Relaxed structures: Na2NiO2

In Na2NiO2, every Ni atom was replaced by Mn, Fe or Pt. Each began in the structure of Na2NiO2, and the atoms and the lattice relaxed within its symmetry.

Na2NiO2 (P-3m1), spin-polarized, relaxed in PBEsol (our DFT code):
{"group": "P-3m1", "cell": {"a": 3.067, "c": 8.343}, "sites": [["Na", "2d", "1/3", "2/3", 0.2843], ["Ni", "1a", 0, 0, 0], ["O", "2d", "1/3", "2/3", 0.8818]]}

Na2NiO2 (P-3m1), spin-polarized, relaxed in PBEsol+U (VASP) (doubtful):
{"group": "P-3m1", "cell": {"a": 3.19, "c": 8.223}, "sites": [["Na", "2d", "1/3", "2/3", 0.2672], ["Ni", "1a", 0, 0, 0], ["O", "2d", "1/3", "2/3", 0.8723]]}

Na2NiO2 (P-3m1), spin-polarized, relaxed in vdW-DF (SIESTA):
{"group": "P-3m1", "cell": {"a": 3.175, "c": 8.478}, "sites": [["Na", "2d", "1/3", "2/3", 0.2854], ["Ni", "1a", 0, 0, 0], ["O", "2d", "1/3", "2/3", 0.8763]]}

Na2MnO2 (P-3m1), spin-polarized, unstable to distortion according to a learned potential, relaxed in PBEsol (our DFT code):
{"group": "P-3m1", "cell": {"a": 3.111, "c": 8.445}, "sites": [["Mn", "1a", 0, 0, 0], ["Na", "2d", "1/3", "2/3", 0.3006], ["O", "2d", "1/3", "2/3", 0.8763]]}

Na2MnO2 (P-3m1), spin-polarized, unstable to distortion according to a learned potential, relaxed in r2SCAN (our DFT code):
{"group": "P-3m1", "cell": {"a": 3.14, "c": 8.601}, "sites": [["Mn", "1a", 0, 0, 0], ["Na", "2d", "1/3", "2/3", 0.2901], ["O", "2d", "1/3", "2/3", 0.8747]]}

Na2FeO2 (P-3m1), spin-polarized, not the ground state, relaxed in PBEsol (our DFT code):
{"group": "P-3m1", "cell": {"a": 3.086, "c": 8.608}, "sites": [["Fe", "1a", 0, 0, 0], ["Na", "2d", "1/3", "2/3", 0.2921], ["O", "2d", "1/3", "2/3", 0.8702]]}

Na2FeO2 (P-3m1), spin-polarized, not the ground state, relaxed in r2SCAN (our DFT code):
{"group": "P-3m1", "cell": {"a": 3.082, "c": 8.642}, "sites": [["Fe", "1a", 0, 0, 0], ["Na", "2d", "1/3", "2/3", 0.2939], ["O", "2d", "1/3", "2/3", 0.8713]]}

Na2PtO2 (P-3m1), unstable to distortion according to a learned potential, relaxed in PBEsol+U (VASP):
{"group": "P-3m1", "cell": {"a": 3.456, "c": 7.825}, "sites": [["Na", "2d", "1/3", "2/3", 0.2826], ["O", "2d", "1/3", "2/3", 0.8921], ["Pt", "1a", 0, 0, 0]]}

Na2PtO2 (P-3m1), unstable to distortion according to a learned potential, relaxed in r2SCAN (our DFT code):
{"group": "P-3m1", "cell": {"a": 3.462, "c": 7.922}, "sites": [["Na", "2d", "1/3", "2/3", 0.277], ["O", "2d", "1/3", "2/3", 0.8905], ["Pt", "1a", 0, 0, 0]]}

Na2PtO2 (P-3m1), unstable to distortion according to a learned potential, relaxed in ωB97X (VASP):
{"group": "P-3m1", "cell": {"a": 3.462, "c": 8.217}, "sites": [["Na", "2d", "1/3", "2/3", 0.2705], ["O", "2d", "1/3", "2/3", 0.8911], ["Pt", "1a", 0, 0, 0]]}

Na2PtO2 (P-3m1), unstable to distortion according to a learned potential, relaxed in vdW-DF (SIESTA):
{"group": "P-3m1", "cell": {"a": 3.544, "c": 7.956}, "sites": [["Na", "2d", "1/3", "2/3", 0.2848], ["O", "2d", "1/3", "2/3", 0.8839], ["Pt", "1a", 0, 0, 0]]}

Na2PtO2 (P-3m1), held on the lattice of Na2NiO2, relaxed in PBEsol (our DFT code):
{"group": "P-3m1", "cell": {"a": 3.063, "c": 8.321}, "sites": [["Na", "2d", "1/3", "2/3", 0.3198], ["O", "2d", "1/3", "2/3", 0.8604], ["Pt", "1a", 0, 0, 0]]}

Na2PtO2 (P-3m1), held on the lattice of Na2NiO2, relaxed in r2SCAN (our DFT code):
{"group": "P-3m1", "cell": {"a": 3.101, "c": 8.576}, "sites": [["Na", "2d", "1/3", "2/3", 0.3097], ["O", "2d", "1/3", "2/3", 0.8639], ["Pt", "1a", 0, 0, 0]]}
